Relaxed structures: NaMgBO3

In NaMgBO3, every Na atom was replaced by Li, K, Rb or Ag. Each began in the structure of NaMgBO3, and the atoms and the lattice relaxed within its symmetry.

LiMgBO3 (C2/c), unstable to distortion according to a learned potential, relaxed in r2SCAN+rVV10 (VASP):
{"group": "C2/c", "cell": {"a": 4.669, "b": 9.031, "c": 5.331, "beta": 109.04}, "sites": [["B", "4e", 0, 0.318, 0.75], ["Li", "4e", 0, 0.2964, 0.25], ["Mg", "4a", 0, 0, 0], ["O", "4e", 0, 0.1643, 0.75], ["O", "8f", 0.2068, 0.3895, 0.6602]]}

LiMgBO3 (C2/c), unstable to distortion according to a learned potential, relaxed in LDA (SIESTA):
{"group": "C2/c", "cell": {"a": 4.599, "b": 9.047, "c": 5.325, "beta": 110.34}, "sites": [["B", "4e", 0, 0.3165, 0.75], ["Li", "4e", 0, 0.297, 0.25], ["Mg", "4a", 0, 0, 0], ["O", "4e", 0, 0.1631, 0.75], ["O", "8f", 0.2025, 0.3882, 0.6538]]}

KMgBO3 (started in P63/mmc), relaxed in r2SCAN+rVV10 (VASP):
{"group": "Cmcm", "cell": {"a": 5.211, "b": 9.025, "c": 5.533}, "sites": [["B", "4c", 0, 0.3333, 0.25], ["K", "4c", 0, 0.3334, 0.75], ["Mg", "4a", 0, 0, 0], ["O", "4c", 0, 0.1791, 0.25], ["O", "8g", 0.2313, 0.4104, 0.25]]}

KMgBO3 (P63/mmc), relaxed in LDA (SIESTA):
{"group": "P6_3/mmc", "cell": {"a": 5.174, "c": 5.51}, "sites": [["B", "2d", "1/3", "2/3", 0.75], ["K", "2c", "1/3", "2/3", 0.25], ["Mg", "2a", 0, 0, 0], ["O", "6h", 0.1784, 0.3568, 0.75]]}

RbMgBO3 (started in P63/mmc), relaxed in r2SCAN+rVV10 (VASP):
{"group": "C2/c", "cell": {"a": 5.32, "b": 9.216, "c": 5.621, "beta": 90.01}, "sites": [["B", "4e", 0, 0.3334, 0.75], ["Mg", "4a", 0, 0, 0], ["O", "4e", 0, 0.1811, 0.75], ["O", "8f", 0.2285, 0.4095, 0.75], ["Rb", "4e", 0, 0.3333, 0.25]]}

RbMgBO3 (started in P63/mmc), relaxed in LDA (SIESTA):
{"group": "C2/c", "cell": {"a": 5.281, "b": 9.148, "c": 5.577, "beta": 90.01}, "sites": [["B", "4e", 0, 0.3334, 0.75], ["Mg", "4a", 0, 0, 0], ["O", "4e", 0, 0.1802, 0.75], ["O", "8f", 0.2297, 0.4099, 0.75], ["Rb", "4e", 0, 0.3333, 0.25]]}

AgMgBO3 (C2/c), held on the lattice of NaMgBO3, relaxed in PBEsol (VASP):
{"group": "C2/c", "cell": {"a": 5.005, "b": 8.817, "c": 5.51, "beta": 100.38}, "sites": [["Ag", "4e", 0, 0.3318, 0.25], ["B", "4e", 0, 0.3322, 0.75], ["Mg", "4a", 0, 0, 0], ["O", "4e", 0, 0.1751, 0.75], ["O", "8f", 0.2271, 0.4107, 0.7089]]}

AgMgBO3 (C2/c), held on the lattice of NaMgBO3, relaxed in r2SCAN+rVV10 (VASP):
{"group": "C2/c", "cell": {"a": 4.969, "b": 8.784, "c": 5.455, "beta": 101.28}, "sites": [["Ag", "4e", 0, 0.3305, 0.25], ["B", "4e", 0, 0.3331, 0.75], ["Mg", "4a", 0, 0, 0], ["O", "4e", 0, 0.1761, 0.75], ["O", "8f", 0.226, 0.4116, 0.7066]]}

AgMgBO3 (C2/c), held on the lattice of NaMgBO3, relaxed in LDA (SIESTA):
{"group": "C2/c", "cell": {"a": 4.943, "b": 8.752, "c": 5.449, "beta": 101.78}, "sites": [["Ag", "4e", 0, 0.3309, 0.25], ["B", "4e", 0, 0.3323, 0.75], ["Mg", "4a", 0, 0, 0], ["O", "4e", 0, 0.1747, 0.75], ["O", "8f", 0.2251, 0.4111, 0.7023]]}
